Relaxed structures: InGaN2

In InGaN2, every In atom was replaced by Al, Sc, Y or Sb. Each began in the structure of InGaN2, and the atoms and the lattice relaxed within its symmetry.

SbGaN2 (P3m1), unstable to distortion according to a learned potential, relaxed in PBE (VASP):
{"group": "P3m1", "cell": {"a": 3.264, "c": 7.38}, "sites": [["Ga", "1a", 0, 0, 0.0081], ["N", "1a", 0, 0, 0.3151], ["N", "1b", "1/3", "2/3", 0.9766], ["Sb", "1b", "1/3", "2/3", 0.4601]]}

YGaN2 (P3m1), held on the lattice of InGaN2, relaxed in PBE (VASP):
{"group": "P3m1", "cell": {"a": 3.398, "c": 5.562}, "sites": [["Ga", "1a", 0, 0, 0.0056], ["N", "1a", 0, 0, 0.349], ["N", "1b", "1/3", "2/3", 0.9075], ["Y", "1b", "1/3", "2/3", 0.4979]]}
